Relaxed structures: Sn2SSe

The S and Se atoms of Sn2SSe were arranged in different patterns on the sites that they share. All patterns used one cell of 16 atoms with 8 of these sites, and the atoms and the lattice relaxed.

Sn2SSe (R-3m), R-3m order with 12% unlike pairs, relaxed in PBEsol (VASP):
{"group": "R-3m", "cell": {"a": 4.135, "c": 80.92}, "sites": [["S", "6c", 0, 0, 0.1867], ["S", "6c", 0, 0, 0.44], ["Se", "6c", 0, 0, 0.065], ["Se", "6c", 0, 0, 0.3117], ["Sn", "3a", 0, 0, 0], ["Sn", "3b", 0, 0, 0.5], ["Sn", "6c", 0, 0, 0.1266], ["Sn", "6c", 0, 0, 0.2466], ["Sn", "6c", 0, 0, 0.3767]]}

Sn2SSe (R-3m), R-3m order with 12% unlike pairs, relaxed in PBE (CP2K):
{"group": "R-3m", "cell": {"a": 4.228, "c": 82.794}, "sites": [["S", "6c", 0, 0, 0.1868], ["S", "6c", 0, 0, 0.4397], ["Se", "6c", 0, 0, 0.0648], ["Se", "6c", 0, 0, 0.3118], ["Sn", "3a", 0, 0, 0], ["Sn", "3b", 0, 0, 0.5], ["Sn", "6c", 0, 0, 0.1265], ["Sn", "6c", 0, 0, 0.247], ["Sn", "6c", 0, 0, 0.3765]]}

Sn2SSe (R-3m), R-3m order with 50% unlike pairs, relaxed in PBEsol (VASP):
{"group": "R-3m", "cell": {"a": 4.137, "c": 20.212}, "sites": [["S", "3a", 0, 0, 0], ["Se", "3b", 0, 0, 0.5], ["Sn", "6c", 0, 0, 0.2536]]}

Sn2SSe (R-3m), R-3m order with 50% unlike pairs, relaxed in PBE (CP2K):
{"group": "R-3m", "cell": {"a": 4.229, "c": 20.689}, "sites": [["S", "3a", 0, 0, 0], ["Se", "3b", 0, 0, 0.5], ["Sn", "6c", 0, 0, 0.2532]]}

Sn2SSe (R-3m), R-3m order with 38% unlike pairs, relaxed in PBEsol (VASP):
{"group": "R-3m", "cell": {"a": 4.136, "c": 80.872}, "sites": [["S", "6c", 0, 0, 0.0633], ["S", "6c", 0, 0, 0.1866], ["Se", "6c", 0, 0, 0.3116], ["Se", "6c", 0, 0, 0.4383], ["Sn", "3a", 0, 0, 0], ["Sn", "3b", 0, 0, 0.5], ["Sn", "6c", 0, 0, 0.1267], ["Sn", "6c", 0, 0, 0.2501], ["Sn", "6c", 0, 0, 0.3767]]}

Sn2SSe (R-3m), R-3m order with 38% unlike pairs, relaxed in PBE (CP2K):
{"group": "R-3m", "cell": {"a": 4.229, "c": 82.769}, "sites": [["S", "6c", 0, 0, 0.0632], ["S", "6c", 0, 0, 0.1867], ["Se", "6c", 0, 0, 0.3117], ["Se", "6c", 0, 0, 0.4382], ["Sn", "3a", 0, 0, 0], ["Sn", "3b", 0, 0, 0.5], ["Sn", "6c", 0, 0, 0.1265], ["Sn", "6c", 0, 0, 0.2501], ["Sn", "6c", 0, 0, 0.3766]]}

Sn2SSe (R-3m), R-3m order with 25% unlike pairs, relaxed in PBEsol (VASP):
{"group": "R-3m", "cell": {"a": 4.136, "c": 80.891}, "sites": [["S", "6c", 0, 0, 0.2517], ["S", "6c", 0, 0, 0.3751], ["Se", "3a", 0, 0, 0], ["Se", "3b", 0, 0, 0.5], ["Se", "6c", 0, 0, 0.1233], ["Sn", "6c", 0, 0, 0.0617], ["Sn", "6c", 0, 0, 0.1883], ["Sn", "6c", 0, 0, 0.3116], ["Sn", "6c", 0, 0, 0.4349]]}

Sn2SSe (R-3m), R-3m order with 25% unlike pairs, relaxed in PBE (CP2K):
{"group": "R-3m", "cell": {"a": 4.229, "c": 82.781}, "sites": [["S", "6c", 0, 0, 0.2515], ["S", "6c", 0, 0, 0.375], ["Se", "3a", 0, 0, 0], ["Se", "3b", 0, 0, 0.5], ["Se", "6c", 0, 0, 0.1235], ["Sn", "6c", 0, 0, 0.0618], ["Sn", "6c", 0, 0, 0.1883], ["Sn", "6c", 0, 0, 0.3117], ["Sn", "6c", 0, 0, 0.4352]]}
